Relaxed structures: InGaSeTe

Biaxial strain was applied to InGaSeTe in the (0001) plane. Positive strain is tensile. Indices refer to the conventional cell of the ordered crystal (P-6m2). The atoms and the rest of the lattice relaxed, so that the only stress is the imposed one.

InGaSeTe (P-6m2), relaxed in LDA (VASP):
{"group": "P-6m2", "cell": {"a": 3.993, "c": 16.486}, "sites": [["Ga", "2g", 0, 0, 0.4266], ["In", "2i", "2/3", "1/3", 0.0826], ["Se", "2i", "2/3", "1/3", 0.3642], ["Te", "2g", 0, 0, 0.1752]]}

InGaSeTe (P-6m2), relaxed in r2SCAN+rVV10 (VASP):
{"group": "P-6m2", "cell": {"a": 4.034, "c": 17.03}, "sites": [["Ga", "2g", 0, 0, 0.4283], ["In", "2i", "2/3", "1/3", 0.0812], ["Se", "2i", "2/3", "1/3", 0.3678], ["Te", "2g", 0, 0, 0.1712]]}

InGaSeTe (P-6m2), -0.5% biaxial strain in the (0001) plane, relaxed in PBE+D3(BJ) (GPAW):
{"group": "P-6m2", "cell": {"a": 4.024, "c": 16.765}, "sites": [["Ga", "2g", 0, 0, 0.4265], ["In", "2i", "2/3", "1/3", 0.0823], ["Se", "2i", "2/3", "1/3", 0.3631], ["Te", "2g", 0, 0, 0.1747]]}

InGaSeTe (P-6m2), +0.5% biaxial strain in the (0001) plane, relaxed in PBE+D3(BJ) (GPAW):
{"group": "P-6m2", "cell": {"a": 4.065, "c": 16.645}, "sites": [["Ga", "2g", 0, 0, 0.4259], ["In", "2i", "2/3", "1/3", 0.083], ["Se", "2i", "2/3", "1/3", 0.3634], ["Te", "2g", 0, 0, 0.1747]]}

InGaSeTe (P-6m2), +1% biaxial strain in the (0001) plane, relaxed in PBE+D3(BJ) (GPAW):
{"group": "P-6m2", "cell": {"a": 4.085, "c": 16.59}, "sites": [["Ga", "2g", 0, 0, 0.4256], ["In", "2i", "2/3", "1/3", 0.0833], ["Se", "2i", "2/3", "1/3", 0.3636], ["Te", "2g", 0, 0, 0.1746]]}

InGaSeTe (P-6m2), +1% biaxial strain in the (0001) plane, relaxed in LDA (VASP):
{"group": "P-6m2", "cell": {"a": 4.034, "c": 16.362}, "sites": [["Ga", "2g", 0, 0, 0.426], ["In", "2i", "2/3", "1/3", 0.0833], ["Se", "2i", "2/3", "1/3", 0.3644], ["Te", "2g", 0, 0, 0.1752]]}

InGaSeTe (P-6m2), +1% biaxial strain in the (0001) plane, relaxed in r2SCAN+rVV10 (VASP):
{"group": "P-6m2", "cell": {"a": 4.074, "c": 16.92}, "sites": [["Ga", "2g", 0, 0, 0.4277], ["In", "2i", "2/3", "1/3", 0.0818], ["Se", "2i", "2/3", "1/3", 0.3681], ["Te", "2g", 0, 0, 0.1711]]}

InGaSeTe (P-6m2), +1% biaxial strain in the (0001) plane, other dimensions held, relaxed in PBE+D3(BJ) (GPAW):
{"group": "P-6m2", "cell": {"a": 4.085, "c": 16.699}, "sites": [["Ga", "2g", 0, 0, 0.426], ["In", "2i", "2/3", "1/3", 0.0829], ["Se", "2i", "2/3", "1/3", 0.3642], ["Te", "2g", 0, 0, 0.1738]]}
